Na6GeSO8 (I41/amd)

This crystal was derived from Ag6SiSO8 (I41/amd) by replacing Si by Ge, then replacing Ag by Na.

r2SCAN: meta-GGA DFT (VASP), gave the structure
PBEsol: plane-wave DFT (VASP), relaxed for itself
MACE-MPA-0: machine-learned potential, relaxed for itself

Computing times, on virtual CPUs of a shared Intel Xeon server
Method | k-points | One run
r2SCAN (VASP) | 5×5×5 | 5.1 min on 16 CPUs
PBEsol (VASP) | 5×5×5 | 4.3 min on 8 CPUs
MACE-MPA-0 | n/a | 1 s on 1 CPU
One run is the wall time to compute the 32-atom cell from scratch, at fixed geometry with those k-points, plus any analysis of its bands, orbitals and charges, which differs between methods.

An atom moved by 1.1 Å as the cell relaxed, so its bonds may not be those that it was built with. The formation energy's elemental references include the S8 molecule.

{"space_group": "I41/amd (No. 141, origin choice 1)", "abc_angstrom": [7.547, 7.547, 16.398], "angles": [90, 90, 90], "sites": [["O", "16h", 0.3042, 0, 0.1903], ["O", "16h", 0, 0.1598, 0.0522], ["Ge", "4b", 0, 0, 0.5], ["S", "4a", 0, 0, 0], ["Na", "8e", 0, 0, 0.2011], ["Na", "16f", 0.2579, 0.25, 0.125]]}

Ge has 4 O at 1.77 Å; S has 4 O at 1.48 Å.

Band gap (eV): r2SCAN gives 3.27, PBEsol gives 2.72
Formation energy (eV/atom): r2SCAN gives −1.890, PBEsol gives −1.769, MACE-MPA-0 gives −1.837
Volume per atom (Å³): r2SCAN gives 14.59, PBEsol gives 14.81, MACE-MPA-0 gives 15.33
Bulk modulus (GPa): MACE-MPA-0 gives 44
Harmonic-mean electron mass (m_e): r2SCAN gives 0.528, PBEsol gives 0.501

In r2SCAN the gap is direct; the valence edge is mainly O p; the conduction edge is mainly Na s and O s.

At 0 K, MACE-MPA-0 finds no imaginary vibration at the zone centre.